Computed properties of CaZrFe4 (F-43m)

The starting structure is that of YFe2 (Fd-3m), with Y replaced by equal parts of Ca and Zr in one ordered arrangement.

Structure relaxed by PBEsol in the program GPAW. Also run on that structure: r2SCAN (GPAW). Relaxed separately: the machine-learned potential MACE-MPA-0.

Computing times, on virtual CPUs of a shared server
Method | k-points | One run
PBEsol (GPAW) | 10×10×10 | 2.1 min on 6 CPUs
r2SCAN (GPAW) | 10×10×10 | 4.6 min on 8 CPUs
MACE-MPA-0 | n/a | under 1 s on 1 CPU
One run is the wall time to compute the 6-atom cell from scratch, at fixed geometry with those k-points, plus any analysis of its bands, orbitals and charges, which differs between methods.

The density of states is a broadened average over interpolated bands, and can be 20% or more from the value at the Fermi level itself. Bulk CaZrFe4 was computed with parallel spins. At its relaxed geometry under PBEsol, the lower of two antiparallel starts ends about 80 meV per magnetic atom higher, and no other order was tried.

The crystal is cubic (F-43m). Its primitive cell in fractional coordinates:
a, b, c = 4.952, 4.952, 4.952 Å; α, β, γ = 60°, 60°, 60°
Ca 0.5 0.5 0.5
Fe 0.8754 0.3738 0.8754
Fe 0.8754 0.8754 0.3738
Fe 0.3738 0.8754 0.8754
Fe 0.8754 0.8754 0.8754
Zr 0.25 0.25 0.25

Property | Method and value
Formation energy (eV/atom) | PBEsol gives 0.011, MACE-MPA-0 gives 0.026
Spin moment per atom (μB) | PBEsol gives 0.91, r2SCAN gives 1.14
Volume per atom (Å³) | PBEsol gives 14.31, MACE-MPA-0 gives 15.42
Bulk modulus (GPa) | MACE-MPA-0 gives 110
Density of states at E_F (states/eV per atom) | PBEsol gives 0.76, r2SCAN gives 0.84

It has no band gap in PBEsol, and the states at the Fermi level are mainly Fe d.

At 0 K, MACE-MPA-0 finds no imaginary vibration in a supercell of 48 atoms.